Relaxed structures: Sc4PAsBi2

One point defect at a time was put into Sc4PAsBi2: Bi-on-P antisite; Bi-on-As antisite; Bi vacancy (site 2 of 2). The perfect cell has 32 atoms. Its lattice was held, and the atoms relaxed.

A neutral Bi-on-P antisite in Sc4PAsBi2 (P2/m), 32-atom cell, relaxed in r2SCAN:
{"group": "C2/m", "cell": {"a": 13.764, "b": 15.911, "c": 8.157, "beta": 124.2}, "sites": [["As", "8j", 0.2489, 0.3742, 0.5008], ["Bi", "2a", 0, 0, 0], ["Bi", "2b", 0, 0.5, 0], ["Bi", "2c", 0, 0, 0.5], ["Bi", "4g", 0, 0.258, 0], ["Bi", "8j", 0.2495, 0.1247, 0.9996], ["P", "2d", 0, 0.5, 0.5], ["P", "4h", 0, 0.2516, 0.5], ["Sc", "4i", 0.2384, 0.5, 0.7204], ["Sc", "4i", 0.2489, 0.5, 0.2711], ["Sc", "8j", 0.0084, 0.3765, 0.2868], ["Sc", "8j", 0.0104, 0.1342, 0.269], ["Sc", "8j", 0.2365, 0.25, 0.7191]]}

A neutral Bi-on-P antisite in Sc4PAsBi2 (P2/m), 32-atom cell, relaxed in PBEsol:
{"group": "C2/m", "cell": {"a": 13.521, "b": 15.598, "c": 8.122, "beta": 123.69}, "sites": [["As", "8j", 0.249, 0.3742, 0.5007], ["Bi", "2a", 0, 0, 0], ["Bi", "2b", 0, 0.5, 0], ["Bi", "2c", 0, 0, 0.5], ["Bi", "4g", 0, 0.2596, 0], ["Bi", "8j", 0.2492, 0.1244, 0.9992], ["P", "2d", 0, 0.5, 0.5], ["P", "4h", 0, 0.2513, 0.5], ["Sc", "4i", 0.2367, 0.5, 0.7163], ["Sc", "4i", 0.2492, 0.5, 0.2739], ["Sc", "8j", 0.009, 0.3768, 0.2908], ["Sc", "8j", 0.0117, 0.1354, 0.2713], ["Sc", "8j", 0.2352, 0.25, 0.716]]}

A neutral Bi-on-As antisite in Sc4PAsBi2 (P2/m), 32-atom cell, relaxed in r2SCAN:
{"group": "C2/m", "cell": {"a": 13.764, "b": 15.911, "c": 8.157, "beta": 124.2}, "sites": [["As", "2d", 0, 0.5, 0.5], ["As", "4h", 0, 0.2506, 0.5], ["Bi", "2a", 0, 0, 0], ["Bi", "2b", 0, 0.5, 0], ["Bi", "2c", 0, 0, 0.5], ["Bi", "4g", 0, 0.2562, 0], ["Bi", "8j", 0.2495, 0.1247, 0.9993], ["P", "8j", 0.2489, 0.3743, 0.5009], ["Sc", "4i", 0.2412, 0.5, 0.7181], ["Sc", "4i", 0.2491, 0.5, 0.2774], ["Sc", "8j", 0.0119, 0.376, 0.2839], ["Sc", "8j", 0.0142, 0.1317, 0.2702], ["Sc", "8j", 0.2401, 0.2499, 0.7168]]}

A neutral Bi-on-As antisite in Sc4PAsBi2 (P2/m), 32-atom cell, relaxed in PBEsol:
{"group": "C2/m", "cell": {"a": 13.521, "b": 15.598, "c": 8.122, "beta": 123.69}, "sites": [["As", "2d", 0, 0.5, 0.5], ["As", "4h", 0, 0.2502, 0.5], ["Bi", "2a", 0, 0, 0], ["Bi", "2b", 0, 0.5, 0], ["Bi", "2c", 0, 0, 0.5], ["Bi", "4g", 0, 0.2574, 0], ["Bi", "8j", 0.2493, 0.1244, 0.9989], ["P", "8j", 0.2489, 0.3743, 0.5009], ["Sc", "4i", 0.2401, 0.5, 0.7136], ["Sc", "4i", 0.2493, 0.5, 0.2818], ["Sc", "8j", 0.0131, 0.3761, 0.2876], ["Sc", "8j", 0.016, 0.1323, 0.2725], ["Sc", "8j", 0.2392, 0.2498, 0.7128]]}

A neutral Bi vacancy (site 2 of 2) in Sc4PAsBi2 (P2/m), 32-atom cell, relaxed in r2SCAN:
{"group": "C2/m", "cell": {"a": 13.764, "b": 15.911, "c": 8.157, "beta": 124.2}, "sites": [["As", "2c", 0, 0, 0.5], ["As", "2d", 0, 0.5, 0.5], ["As", "4h", 0, 0.2509, 0.5], ["Bi", "2a", 0, 0, 0], ["Bi", "4g", 0, 0.2529, 0], ["Bi", "8j", 0.2455, 0.3773, 0.9996], ["P", "8j", 0.2499, 0.375, 0.499], ["Sc", "4i", 0.237, 0, 0.7097], ["Sc", "4i", 0.2394, 0.5, 0.7125], ["Sc", "8j", 0.0124, 0.1252, 0.2788], ["Sc", "8j", 0.014, 0.374, 0.2869], ["Sc", "8j", 0.2418, 0.2491, 0.7175]]}

A neutral Bi vacancy (site 2 of 2) in Sc4PAsBi2 (P2/m), 32-atom cell, relaxed in PBEsol:
{"group": "C2/m", "cell": {"a": 13.521, "b": 15.598, "c": 8.122, "beta": 123.69}, "sites": [["As", "2c", 0, 0, 0.5], ["As", "2d", 0, 0.5, 0.5], ["As", "4h", 0, 0.2505, 0.5], ["Bi", "2a", 0, 0, 0], ["Bi", "4g", 0, 0.2528, 0], ["Bi", "8j", 0.246, 0.3773, 0.9994], ["P", "8j", 0.2498, 0.3748, 0.4991], ["Sc", "4i", 0.2362, 0, 0.7061], ["Sc", "4i", 0.2381, 0.5, 0.7066], ["Sc", "8j", 0.0148, 0.1252, 0.2834], ["Sc", "8j", 0.015, 0.3739, 0.2896], ["Sc", "8j", 0.2407, 0.249, 0.7125]]}
